Relaxed structures: Cd2HgZn2Te5

In Cd2HgZn2Te5, one Cd atom in 6 (site 1 of 2) was replaced by Al or In. All runs used one cell of 30 atoms, in which the atoms and the lattice relaxed.

Cd2HgZn2Te5 (Cm), relaxed in r2SCAN (our DFT code):
{"group": "Cm", "cell": {"a": 7.808, "b": 4.509, "c": 18.682, "beta": 98.03}, "sites": [["Cd", "2a", 0.2996, 0, 0.899], ["Cd", "2a", 0.3964, 0.5, 0.6893], ["Hg", "2a", 0.2024, 0.5, 0.1078], ["Te", "2a", 0.0549, 0, 0.1648], ["Te", "2a", 0.1518, 0.5, 0.9554], ["Te", "2a", 0.2488, 0, 0.7463], ["Te", "2a", 0.3455, 0.5, 0.5364], ["Te", "2a", 0.45, 0, 0.35], ["Zn", "2a", 0.1026, 0, 0.3076], ["Zn", "2a", 0.4978, 0, 0.4934]]}

Cd2HgZn2Te5 (Cm), relaxed in PBEsol (our DFT code):
{"group": "Cm", "cell": {"a": 7.738, "b": 4.469, "c": 18.492, "beta": 98.04}, "sites": [["Cd", "2a", 0.1036, 0, 0.3106], ["Cd", "2a", 0.2003, 0.5, 0.1011], ["Hg", "2a", 0.2974, 0, 0.8924], ["Te", "2a", 0.0502, 0.5, 0.65], ["Te", "2a", 0.1544, 0, 0.4635], ["Te", "2a", 0.2513, 0.5, 0.2538], ["Te", "2a", 0.3481, 0, 0.0449], ["Te", "2a", 0.445, 0.5, 0.8354], ["Zn", "2a", 0.002, 0.5, 0.5061], ["Zn", "2a", 0.3976, 0.5, 0.6922]]}

Cd2HgZn2Te5 (Cm), relaxed in r2SCAN+rVV10 (our DFT code):
{"group": "Cm", "cell": {"a": 7.758, "b": 4.48, "c": 18.58, "beta": 98.02}, "sites": [["Cd", "2a", 0.2997, 0, 0.8989], ["Cd", "2a", 0.3963, 0.5, 0.689], ["Hg", "2a", 0.2026, 0.5, 0.1077], ["Te", "2a", 0.0551, 0, 0.165], ["Te", "2a", 0.152, 0.5, 0.9556], ["Te", "2a", 0.2488, 0, 0.7464], ["Te", "2a", 0.3455, 0.5, 0.5362], ["Te", "2a", 0.4498, 0, 0.35], ["Zn", "2a", 0.1024, 0, 0.3078], ["Zn", "2a", 0.4979, 0, 0.4935]]}

Cd2HgZn2Te5 (Cm), relaxed in HSE06 (our DFT code):
{"group": "Cm", "cell": {"a": 7.831, "b": 4.52, "c": 18.704, "beta": 98.03}, "sites": [["Cd", "2a", 0.2997, 0, 0.8995], ["Cd", "2a", 0.3968, 0.5, 0.6903], ["Hg", "2a", 0.2026, 0.5, 0.1075], ["Te", "2a", 0.0544, 0, 0.1632], ["Te", "2a", 0.1516, 0.5, 0.9552], ["Te", "2a", 0.2489, 0, 0.7466], ["Te", "2a", 0.3457, 0.5, 0.5373], ["Te", "2a", 0.45, 0, 0.3498], ["Zn", "2a", 0.1023, 0, 0.3068], ["Zn", "2a", 0.498, 0, 0.4938]]}

Al substituting for Cd (site 1 of 2) in Cd2HgZn2Te5 (Cm), 1 in 6, relaxed in r2SCAN (our DFT code):
30
Lattice="-6.8204 3.9313 0.0015 6.826 3.941 -0.0031 -2.269 -1.31 -18.2198" pbc="T T T"
Te 2.251 1.3 -17.392
Te -2.266 1.352 -17.359
Te 0.043 5.234 -17.361
Cd -0.023 -0.013 -16.409
Cd 2.329 3.909 -16.412
Cd -2.271 3.994 -16.41
Te -0.117 -0.068 -13.503
Te 2.401 3.866 -13.507
Te -2.272 4.077 -13.506
Al 4.555 2.63 -12.556
Cd -4.542 2.622 -12.534
Cd 0.005 2.628 -12.536
Te 4.549 2.626 -9.892
Te -4.547 2.619 -9.741
Te 0 2.625 -9.742
Zn -2.271 1.331 -9.012
Zn 2.255 1.302 -9.013
Zn 0.023 5.24 -9.014
Te -2.272 1.289 -6.373
Te 2.293 1.324 -6.374
Te -0.014 5.26 -6.374
Zn 0.016 0.009 -5.627
Zn -2.269 3.921 -5.642
Zn 2.267 3.947 -5.644
Te 0.019 0.011 -2.965
Te -2.277 3.928 -2.985
Te 2.269 3.937 -2.987
Hg 4.56 2.633 -2.078
Hg -4.537 2.61 -2.022
Hg -0.003 2.639 -2.023

Al substituting for Cd (site 1 of 2) in Cd2HgZn2Te5 (Cm), 1 in 6, relaxed in PBEsol (our DFT code):
30
Lattice="-6.7599 3.8974 0.0012 6.7645 3.9055 -0.0024 -2.2499 -1.299 -18.0417" pbc="T T T"
Te -2.247 1.34 -17.195
Te 2.231 1.288 -17.222
Te 0.041 5.188 -17.196
Cd -0.025 -0.015 -16.248
Cd 2.306 3.876 -16.249
Cd -2.25 3.957 -16.248
Te -0.1 -0.058 -13.383
Te 2.361 3.84 -13.386
Te -2.253 4.022 -13.384
Cd -4.503 2.598 -12.414
Cd 0.003 2.604 -12.415
Al 4.514 2.606 -12.439
Te 4.506 2.602 -9.778
Te -4.507 2.596 -9.645
Te 0 2.602 -9.646
Zn -2.252 1.315 -8.93
Zn 2.237 1.291 -8.929
Zn 0.018 5.195 -8.931
Te -2.252 1.279 -6.306
Te 2.271 1.311 -6.306
Te -0.014 5.213 -6.307
Zn 0.014 0.008 -5.574
Zn -2.25 3.887 -5.589
Zn 2.246 3.911 -5.59
Te -2.254 3.894 -2.952
Te 2.25 3.904 -2.953
Te 0.014 0.008 -2.932
Hg -4.497 2.591 -1.997
Hg 0 2.612 -1.999
Hg 4.514 2.606 -2.039

Al substituting for Cd (site 1 of 2) in Cd2HgZn2Te5 (Cm), 1 in 6, relaxed in BEEF-vdW (VASP):
30
Lattice="-6.9532 4.0097 0.0011 6.9572 4.0167 -0.0021 -2.3147 -1.3364 -18.6121" pbc="T T T"
Te 2.293 1.324 -17.757
Te -2.308 1.383 -17.715
Te 0.048 5.336 -17.716
Cd -0.026 -0.015 -16.747
Cd 2.381 3.979 -16.75
Cd -2.317 4.082 -16.749
Te -0.135 -0.078 -13.78
Te 2.464 3.933 -13.782
Te -2.315 4.177 -13.781
Cd -4.631 2.675 -12.797
Cd 0.006 2.679 -12.798
Al 4.643 2.68 -12.819
Te 4.635 2.676 -10.126
Te -4.637 2.67 -9.954
Te -0.003 2.676 -9.955
Zn 2.294 1.325 -9.214
Zn -2.318 1.356 -9.211
Zn 0.02 5.341 -9.212
Te -2.323 1.313 -6.522
Te 2.331 1.346 -6.524
Te -0.021 5.359 -6.523
Zn 0.005 0.003 -5.769
Zn -2.321 3.997 -5.775
Zn 2.305 4.018 -5.776
Te -2.32 4.003 -3.062
Te 2.311 4.016 -3.063
Te 0.023 0.014 -3.047
Hg -4.625 2.664 -2.054
Hg -0.001 2.689 -2.055
Hg 4.651 2.685 -2.13

Al substituting for Cd (site 1 of 2) in Cd2HgZn2Te5 (Cm), 1 in 6, relaxed in r2SCAN+rVV10 (our DFT code):
30
Lattice="-6.7814 3.9085 0.0016 6.7873 3.9187 -0.0032 -2.2559 -1.3025 -18.0971" pbc="T T T"
Te 2.238 1.292 -17.283
Te -2.253 1.345 -17.244
Te 0.044 5.204 -17.245
Cd -0.022 -0.013 -16.297
Cd 2.317 3.885 -16.3
Cd -2.259 3.973 -16.299
Te -0.112 -0.065 -13.416
Te 2.382 3.846 -13.421
Te -2.26 4.049 -13.419
Cd -4.516 2.606 -12.453
Cd 0.005 2.613 -12.454
Al 4.529 2.615 -12.471
Te 4.522 2.611 -9.815
Te -4.521 2.603 -9.672
Te 0 2.61 -9.674
Zn -2.258 1.321 -8.954
Zn 2.243 1.295 -8.954
Zn 0.02 5.211 -8.955
Te -2.258 1.281 -6.325
Te 2.281 1.317 -6.326
Te -0.014 5.231 -6.327
Zn 0.018 0.01 -5.591
Zn -2.255 3.896 -5.608
Zn 2.252 3.926 -5.61
Te -2.263 3.904 -2.966
Te 2.256 3.915 -2.967
Te 0.021 0.012 -2.943
Hg 4.534 2.618 -2.066
Hg -4.51 2.595 -2.003
Hg -0.002 2.624 -2.005

Al substituting for Cd (site 1 of 2) in Cd2HgZn2Te5 (Cm), 1 in 6, relaxed in HSE06 (our DFT code):
30
Lattice="-6.8015 3.9273 0 6.8012 3.9266 0 -2.2671 -1.3089 -18.4706" pbc="T T T"
Te -2.268 1.34 -17.606
Te 2.239 1.292 -17.615
Te 0.026 5.22 -17.606
Cd -0.036 -0.02 -16.617
Cd 2.303 3.902 -16.618
Cd -2.271 3.971 -16.618
Te -0.126 -0.073 -13.703
Te 2.391 3.853 -13.704
Te -2.269 4.071 -13.704
Cd -4.535 2.617 -12.719
Cd -0.002 2.618 -12.719
Al 4.533 2.617 -12.736
Te 4.534 2.618 -10.063
Te -4.533 2.618 -9.914
Te 0.001 2.619 -9.914
Zn -2.266 1.33 -9.14
Zn 2.249 1.298 -9.14
Zn 0.019 5.227 -9.14
Te -2.265 1.291 -6.488
Te 2.282 1.318 -6.488
Te -0.015 5.246 -6.488
Zn 0.011 0.006 -5.679
Zn -2.266 3.916 -5.689
Zn 2.258 3.933 -5.689
Te 0.005 0.003 -3.018
Te -2.267 3.922 -3.031
Te 2.263 3.93 -3.031
Hg -4.53 2.617 -2.006
Hg 0.001 2.623 -2.006
Hg 4.531 2.616 -2.021

In substituting for Cd (site 1 of 2) in Cd2HgZn2Te5 (Cm), 1 in 6, relaxed in r2SCAN (our DFT code):
30
Lattice="-6.8098 3.9278 0.001 6.8132 3.9336 -0.002 -2.267 -1.3088 -18.4871" pbc="T T T"
Te -2.261 1.309 -17.673
Te 2.287 1.321 -17.672
Te 0.006 5.249 -17.674
Cd 0.017 0.01 -16.679
Cd -2.257 3.93 -16.677
Cd 2.278 3.942 -16.678
Te 0.051 0.029 -13.811
Te -2.268 3.877 -13.808
Te 2.227 3.958 -13.809
Cd -4.537 2.62 -12.686
Cd 0.003 2.622 -12.687
In 4.547 2.625 -12.748
Te -4.542 2.617 -9.878
Te -0.001 2.619 -9.879
Te 4.539 2.621 -9.842
Zn -2.272 1.329 -9.094
Zn 2.252 1.3 -9.093
Zn 0.018 5.23 -9.095
Te -2.27 1.309 -6.447
Te 2.273 1.312 -6.446
Te 0.002 5.241 -6.448
Zn 0.001 0.001 -5.701
Zn -2.266 3.929 -5.697
Zn 2.273 3.934 -5.698
Te 0.004 0.002 -3.053
Te -2.277 3.933 -3.046
Te 2.27 3.923 -3.047
Hg -4.543 2.609 -2.041
Hg -0.009 2.623 -2.042
Hg 4.552 2.628 -2.042

In substituting for Cd (site 1 of 2) in Cd2HgZn2Te5 (Cm), 1 in 6, relaxed in PBEsol (our DFT code):
30
Lattice="-6.7492 3.8916 0.0012 6.7535 3.8992 -0.0024 -2.2463 -1.2969 -18.2946" pbc="T T T"
Te -2.243 1.298 -17.486
Te 2.268 1.309 -17.486
Te 0.007 5.2 -17.487
Cd 0.015 0.009 -16.507
Cd -2.237 3.896 -16.496
Cd 2.259 3.906 -16.497
Te 0.055 0.032 -13.673
Te -2.249 3.835 -13.667
Te 2.201 3.926 -13.668
Cd -4.499 2.596 -12.552
Cd 0.003 2.597 -12.553
In 4.508 2.603 -12.619
Te -4.501 2.593 -9.773
Te 0 2.596 -9.774
Te 4.5 2.598 -9.737
Zn -2.25 1.317 -9.007
Zn 2.233 1.289 -9.006
Zn 0.02 5.184 -9.008
Te -2.249 1.298 -6.377
Te 2.256 1.302 -6.376
Te 0.004 5.195 -6.379
Zn 0.003 0.002 -5.651
Zn -2.243 3.895 -5.646
Zn 2.255 3.901 -5.647
Te 0.005 0.003 -3.021
Te -2.257 3.897 -3.013
Te 2.251 3.888 -3.014
Hg -4.502 2.585 -2.013
Hg -0.008 2.599 -2.015
Hg 4.513 2.605 -2.015

In substituting for Cd (site 1 of 2) in Cd2HgZn2Te5 (Cm), 1 in 6, relaxed in BEEF-vdW (VASP):
30
Lattice="-6.9477 4.0081 0.0013 6.9505 4.0129 -0.0026 -2.3115 -1.3345 -18.8691" pbc="T T T"
Te -2.302 1.339 -18.018
Te 2.342 1.352 -18.022
Te 0.011 5.358 -18.02
Cd 0.025 0.014 -17.016
Cd -2.298 4.013 -17.006
Cd 2.329 4.024 -17.007
Te 0.052 0.03 -14.09
Te -2.31 3.959 -14.084
Te 2.276 4.041 -14.085
In 4.642 2.68 -13.01
Cd -4.627 2.677 -12.943
Cd 0.008 2.675 -12.945
Te -4.642 2.669 -10.086
Te -0.007 2.667 -10.088
Te 4.627 2.671 -10.054
Zn 2.294 1.325 -9.288
Zn -2.33 1.357 -9.293
Zn 0.013 5.324 -9.294
Te -2.32 1.334 -6.593
Te 2.316 1.337 -6.589
Te -0.002 5.345 -6.594
Zn -0.003 -0.002 -5.832
Zn -2.315 4.006 -5.829
Zn 2.314 4.013 -5.83
Te 0.012 0.007 -3.129
Te -2.324 4.015 -3.123
Te 2.318 4.001 -3.124
Hg -4.63 2.658 -2.072
Hg -0.01 2.682 -2.073
Hg 4.653 2.686 -2.079

In substituting for Cd (site 1 of 2) in Cd2HgZn2Te5 (Cm), 1 in 6, relaxed in r2SCAN+rVV10 (our DFT code):
30
Lattice="-6.7669 3.9027 0.0009 6.7706 3.909 -0.0019 -2.253 -1.3008 -18.3749" pbc="T T T"
Te -2.248 1.301 -17.569
Te 2.273 1.312 -17.568
Te 0.006 5.214 -17.57
Cd 0.015 0.009 -16.579
Cd -2.243 3.905 -16.572
Cd 2.264 3.916 -16.573
Te 0.05 0.029 -13.733
Te -2.255 3.851 -13.727
Te 2.211 3.933 -13.728
In 4.519 2.609 -12.668
Cd -4.51 2.603 -12.604
Cd 0.002 2.604 -12.605
Te -4.513 2.601 -9.813
Te -0.001 2.603 -9.814
Te 4.511 2.604 -9.778
Zn -2.257 1.321 -9.04
Zn 2.239 1.292 -9.04
Zn 0.019 5.197 -9.041
Te -2.255 1.302 -6.405
Te 2.26 1.305 -6.405
Te 0.003 5.208 -6.406
Zn 0.002 0.001 -5.673
Zn -2.251 3.905 -5.667
Zn 2.26 3.91 -5.668
Te 0.004 0.002 -3.038
Te -2.264 3.908 -3.029
Te 2.256 3.897 -3.03
Hg -4.515 2.591 -2.027
Hg -0.01 2.606 -2.028
Hg 4.524 2.612 -2.027
